Relaxed structures: HfTiV8Si6

One point defect at a time was put into HfTiV8Si6: Si vacancy (10-fold site); V vacancy; Hf-on-V antisite. The perfect cell has 32 atoms. Its lattice was held, and the atoms relaxed.

HfTiV8Si6 (C2), relaxed in r2SCAN:
{"group": "C2", "cell": {"a": 10.672, "b": 9.562, "c": 4.739, "beta": 116.36}, "sites": [["Hf", "2b", 0, 0.9999, 0.5], ["Si", "2a", 0, 0.5001, 0], ["Si", "2b", 0, 0.4999, 0.5], ["Si", "4c", 0.1739, 0.8261, 0.9334], ["Si", "4c", 0.1739, 0.1739, 0.4148], ["Ti", "2a", 0, 0.0001, 0], ["V", "4c", 0.0701, 0.7185, 0.3213], ["V", "4c", 0.0701, 0.2815, 0.8193], ["V", "4c", 0.2185, 0.4299, 0.4674], ["V", "4c", 0.2185, 0.5701, 0.9694]]}

HfTiV8Si6 (C2), relaxed in PBEsol:
{"group": "C2", "cell": {"a": 10.617, "b": 9.507, "c": 4.725, "beta": 116.43}, "sites": [["Hf", "2b", 0, 0.0001, 0.5], ["Si", "2a", 0, 0.5, 0], ["Si", "2b", 0, 0.5, 0.5], ["Si", "4c", 0.1739, 0.8261, 0.9339], ["Si", "4c", 0.1739, 0.1739, 0.4136], ["Ti", "2a", 0, 0, 0], ["V", "4c", 0.0704, 0.281, 0.819], ["V", "4c", 0.0704, 0.719, 0.3216], ["V", "4c", 0.219, 0.5704, 0.9704], ["V", "4c", 0.219, 0.4296, 0.4678]]}

A neutral Si vacancy (10-fold site) in HfTiV8Si6 (C2), 32-atom cell, relaxed in r2SCAN:
{"group": "C2", "cell": {"a": 10.672, "b": 9.562, "c": 9.477, "beta": 116.36}, "sites": [["Hf", "2a", 0, 0.9986, 0], ["Hf", "2b", 0, 0.0017, 0.5], ["Si", "2b", 0, 0.5008, 0.5], ["Si", "4c", 0.0014, 0.5, 0.2411], ["Si", "4c", 0.1717, 0.1718, 0.9566], ["Si", "4c", 0.1722, 0.8271, 0.7155], ["Si", "4c", 0.173, 0.826, 0.2172], ["Si", "4c", 0.1735, 0.1747, 0.4548], ["Ti", "4c", 0.0009, 0.9998, 0.2501], ["V", "4c", 0.07, 0.7146, 0.9174], ["V", "4c", 0.0701, 0.2827, 0.6587], ["V", "4c", 0.0712, 0.284, 0.1525], ["V", "4c", 0.0714, 0.7188, 0.4125], ["V", "4c", 0.2154, 0.4292, 0.9874], ["V", "4c", 0.217, 0.5701, 0.2259], ["V", "4c", 0.2176, 0.5706, 0.7352], ["V", "4c", 0.2189, 0.43, 0.4866]]}

A neutral Si vacancy (10-fold site) in HfTiV8Si6 (C2), 32-atom cell, relaxed in PBEsol:
{"group": "C2", "cell": {"a": 10.617, "b": 9.507, "c": 9.451, "beta": 116.43}, "sites": [["Hf", "2a", 0, 0.0019, 0], ["Hf", "2b", 0, 0.9986, 0.5], ["Si", "2a", 0, 0.5008, 0], ["Si", "4c", 0.0016, 0.4999, 0.7403], ["Si", "4c", 0.1719, 0.1723, 0.4563], ["Si", "4c", 0.1722, 0.8269, 0.2158], ["Si", "4c", 0.1733, 0.8259, 0.7177], ["Si", "4c", 0.1736, 0.1746, 0.9542], ["Ti", "4c", 0.001, 0.9998, 0.75], ["V", "4c", 0.0701, 0.7148, 0.418], ["V", "4c", 0.0701, 0.2825, 0.1593], ["V", "4c", 0.0715, 0.2837, 0.6522], ["V", "4c", 0.0717, 0.719, 0.912], ["V", "4c", 0.2154, 0.4294, 0.4878], ["V", "4c", 0.2175, 0.5707, 0.2361], ["V", "4c", 0.2177, 0.5703, 0.7261], ["V", "4c", 0.2192, 0.4295, 0.9861]]}

A neutral V vacancy in HfTiV8Si6 (C2), 32-atom cell, relaxed in r2SCAN:
31
Lattice="-4.7809 4.7809 2.3693 4.7809 4.7809 2.3693 0 0 -9.4774" pbc="T T T"
V -0.662 2.692 -5.977
V -2.082 5.423 -5.954
V 2.104 4.108 -5.872
Si 3.124 6.429 -5.894
V 0.677 6.853 -5.917
Si 1.656 1.659 -5.845
Hf -4.755 4.777 -4.749
Si -0.032 4.762 -4.739
Ti 0.024 9.527 -4.726
Si -1.653 1.677 -3.773
V 2.082 5.412 -3.58
V -0.685 6.892 -3.572
Si 1.681 7.875 -3.573
V 0.678 2.7 -3.503
V -2.108 4.086 -3.49
Si -0.021 4.822 -2.362
V 2.088 4.107 -1.297
V -0.665 2.771 -1.186
V 0.693 6.896 -1.165
Si -1.647 7.888 -1.186
Si 1.635 1.652 -1.139
V -2.11 5.463 -1.136
Si 0.091 4.835 0.014
Hf 4.734 4.794 0.013
Ti 0 9.555 0.02
V -2.069 4.094 1.147
V 0.643 2.667 1.166
V -0.74 6.893 1.213
Si 1.612 7.893 1.188
Si 0.077 4.809 2.348
Si -1.683 7.868 3.635

A neutral V vacancy in HfTiV8Si6 (C2), 32-atom cell, relaxed in PBEsol:
31
Lattice="-4.7536 4.7536 2.3627 4.7536 4.7536 2.3627 0 0 -9.4509" pbc="T T T"
V -0.665 2.674 -5.954
V -2.075 5.4 -5.933
Si 3.1 6.398 -5.895
V 0.666 6.819 -5.9
Si 1.646 1.649 -5.83
V 2.094 4.08 -5.849
Si -0.032 4.738 -4.725
Hf -4.733 4.752 -4.735
Ti 0.017 9.478 -4.717
Si -1.64 1.666 -3.743
V 2.077 5.391 -3.57
V -0.685 6.858 -3.561
Si 1.666 7.835 -3.579
V 0.676 2.681 -3.497
V -2.1 4.062 -3.488
Si -0.018 4.794 -2.356
V 2.082 4.077 -1.281
V -0.656 2.749 -1.182
V 0.692 6.863 -1.17
Si -1.64 7.841 -1.173
Si 1.626 1.642 -1.134
V -2.098 5.422 -1.132
Si 0.098 4.812 0.017
Hf 4.717 4.759 0.01
Ti 0.004 9.495 0.019
V -2.056 4.075 1.144
V 0.64 2.646 1.162
V -0.738 6.864 1.212
Si 1.61 7.817 1.18
Si 3.07 3.082 1.26
Si 0.079 4.781 2.344

A neutral Hf-on-V antisite in HfTiV8Si6 (C2), 32-atom cell, relaxed in r2SCAN:
32
Lattice="-4.7809 4.7809 2.3693 4.7809 4.7809 2.3693 0 0 -9.4774" pbc="T T T"
Si -0.053 4.743 -7.09
Ti -4.752 4.766 -7.091
V -0.667 2.664 -5.907
V -2.099 5.422 -5.917
V 0.67 6.85 -5.936
V 2.079 4.068 -5.837
Si 3.133 6.424 -5.802
Ti -0.023 0.029 -4.755
Si -0.014 4.779 -4.733
V -2.086 4.106 -3.562
Si 1.679 7.871 -3.618
V 0.679 2.707 -3.542
Si 3.126 3.131 -3.514
V 2.08 5.438 -3.547
Si -3.112 6.427 -3.53
V -0.664 6.879 -3.543
Hf -0.004 0.017 -2.37
Si -0.022 4.799 -2.378
Hf 0.034 9.526 -2.374
Si -3.124 3.268 -1.277
V 2.065 4.087 -1.258
Si 3.114 6.443 -1.317
V -0.64 2.725 -1.198
V -2.091 5.505 -1.174
V 0.664 6.869 -1.193
Si -0.035 4.777 -0.019
V -2.11 4.073 1.133
V 0.686 2.696 1.177
Hf 2.119 5.532 1.212
Si -3.11 6.427 1.249
V -0.664 6.875 1.183
Si -1.638 7.848 3.603

A neutral Hf-on-V antisite in HfTiV8Si6 (C2), 32-atom cell, relaxed in PBEsol:
32
Lattice="-4.7536 4.7536 2.3627 4.7536 4.7536 2.3627 0 0 -9.4509" pbc="T T T"
Si -1.633 1.635 -8.162
Ti -4.725 4.739 -7.074
Si -0.054 4.716 -7.07
V -0.669 2.646 -5.893
V -2.092 5.392 -5.899
V 0.674 6.813 -5.923
V 2.074 4.046 -5.826
Ti -0.023 0.03 -4.739
Si -0.012 4.751 -4.72
V -2.08 4.081 -3.554
Si 1.666 7.827 -3.612
V 0.675 2.684 -3.532
Si 3.106 3.115 -3.498
V 2.072 5.41 -3.54
Si -3.096 6.393 -3.514
V -0.666 6.841 -3.532
Hf -0.004 0.016 -2.363
Si -0.021 4.769 -2.371
Hf 0.034 9.47 -2.365
Si -3.104 3.248 -1.275
Si 3.096 6.407 -1.311
V -0.639 2.704 -1.197
V 2.059 4.065 -1.247
V -2.085 5.477 -1.173
V 0.661 6.835 -1.188
Si -0.038 4.748 -0.018
V -2.104 4.05 1.133
V 0.687 2.676 1.176
Hf 2.111 5.498 1.206
Si -3.091 6.392 1.244
V -0.661 6.841 1.182
Si -1.624 7.798 3.596
